Tetragonal Ru2Co2PtNi from first principles

This crystal was modelled from Fe2Co2PtNi (P4/mmm; itself made from CoFe by substitution) by replacing Fe by Ru.

r2SCAN: meta-GGA DFT (our DFT code), gave the structure
HSEsol: hybrid DFT (our DFT code), relaxed for itself
PBEsol: plane-wave DFT (our DFT code), relaxed for itself

Computing times, on virtual CPUs of a shared AMD EPYC server
Method | k-points | One run
r2SCAN (our DFT code) | 12×12×4 | 87 s on 1 CPU
r2SCAN (VASP) | 12×12×4 | not given
PBEsol (our DFT code) | 12×12×4 | 53 s on 1 CPU
r2SCAN+SOC (VASP) | 12×12×4 | not given
r2SCAN+rVV10 (VASP) | 12×12×4 | not given
HLE17 (VASP) | 12×12×4 | not given
HSEsol (our DFT code) | 10×10×3 | 77 s on 6 CPUs
PBEsol+DMFT (w2dynamics) | 18×18×6 | not given
One run is the wall time to compute the 6-atom cell from scratch, at fixed geometry with those k-points, plus any analysis of its bands, orbitals and charges, which differs between methods. DMFT's k-points and times are for primitive cells, which can have fewer atoms, and one run covers its bands and all the iterations of its loop.

A machine-learned potential finds that this structure, once disturbed, distorts and gains at least 139 meV per atom. r2SCAN tends to overstate a metal's moments. HSEsol tends to make a metal's bands too wide and its moments too large, so a GGA is often nearer to measurement. HSEsol is HSE06's screened hybrid on PBEsol in place of PBE. The density of states is a broadened average over interpolated bands, and can be 20% or more from the value at the Fermi level itself. Bulk Ru2Co2PtNi was computed with parallel spins. At its relaxed geometry under PBEsol, the lower of two antiparallel starts ends about 15 meV per magnetic atom higher, and no other order was tried. That test may not hold for r2SCAN, which finds much larger moments.

Tetragonal, P4/mmm (No. 123), with a = 3.033 Å, c = 8.382 Å
Ru 2g (0, 0, 0.344)
Co 2h (1/2, 1/2, 0.183)
Ni 1d (1/2, 1/2, 1/2)
Pt 1a (0, 0, 0)

Property | Method and value
Formation energy (eV/atom) | r2SCAN gives 0.137, PBEsol gives 0.224
Spin moment per atom (μB) | r2SCAN gives 1.05, HSEsol gives 1.21, PBEsol gives 0.58
Volume per atom (Å³) | r2SCAN gives 12.85, HSEsol gives 12.69, PBEsol gives 12.31
Density of states at E_F (states/eV per atom) | r2SCAN gives 0.97, HSEsol gives 0.48, PBEsol gives 1.53

It has no band gap in r2SCAN, and the states at the Fermi level are mainly Ru d and Co d. It has none in HSEsol either. Local-orbital PBEsol in the program CP2K has no result, as it failed a test of convergence. The hybrid HSE06 in our DFT code has no result, as its electronic state failed the program's own checks. Dynamical mean-field theory (PBEsol+DMFT in w2dynamics; U = 7.3 eV and J = 0.88 eV on Co d; U = 8.5 eV and J = 0.93 eV on Ni d; U = 4.7 eV and J = 0.62 eV on Ru d) describes the paramagnet at 600 K. Such results depend on U and J. The paramagnet is a metal whose quasiparticles are damped, so its mass enhancement is rough. It has a mass enhancement of 2.9 and unscreened d moments of up to 1.3 μB.

At 0 K, r2SCAN finds no imaginary vibration at the zone centre, though PBEsol finds it unstable against strain. In r2SCAN it is unstable against its elements.